Relaxed structures: Ge3C

A uniaxial stress strained Ge3C along [100]. Positive strain is tensile. The atoms and the rest of the lattice relaxed, so that the only stress is the imposed one.

Ge3C (P-4m2), -2% uniaxial strain along [100], relaxed in PBE (GPAW):
{"group": "Pmm2", "cell": {"a": 3.571, "b": 3.667, "c": 5.326}, "sites": [["C", "1d", 0.5, 0.5, 0.4993], ["Ge", "1a", 0, 0, 0.9966], ["Ge", "1b", 0, 0.5, 0.7069], ["Ge", "1c", 0.5, 0, 0.2972]]}

Ge3C (P-4m2), -1% uniaxial strain along [100], relaxed in PBE (GPAW):
{"group": "Pmm2", "cell": {"a": 3.607, "b": 3.656, "c": 5.31}, "sites": [["C", "1d", 0.5, 0.5, 0.4996], ["Ge", "1a", 0, 0, 0.9983], ["Ge", "1b", 0, 0.5, 0.7064], ["Ge", "1c", 0.5, 0, 0.2957]]}

Ge3C (P-4m2), +1% uniaxial strain along [100], relaxed in PBE (GPAW):
{"group": "Pmm2", "cell": {"a": 3.632, "b": 3.68, "c": 5.286}, "sites": [["C", "1d", 0.5, 0.5, 0.4997], ["Ge", "1a", 0, 0, 0.9984], ["Ge", "1b", 0, 0.5, 0.7067], ["Ge", "1c", 0.5, 0, 0.2953]]}

Ge3C (P-4m2), +2% uniaxial strain along [100], relaxed in PBE (GPAW):
{"group": "Pmm2", "cell": {"a": 3.622, "b": 3.716, "c": 5.274}, "sites": [["C", "1d", 0.5, 0.5, 0.4994], ["Ge", "1a", 0, 0, 0.9969], ["Ge", "1b", 0, 0.5, 0.7074], ["Ge", "1c", 0.5, 0, 0.2963]]}

Ge3C (P-4m2), +2% uniaxial strain along [100], other dimensions held, relaxed in PBE (GPAW):
{"group": "Pmm2", "cell": {"a": 3.643, "b": 3.716, "c": 5.296}, "sites": [["C", "1d", 0.5, 0.5, 0.4996], ["Ge", "1a", 0, 0, 0.9976], ["Ge", "1b", 0, 0.5, 0.7073], ["Ge", "1c", 0.5, 0, 0.2955]]}
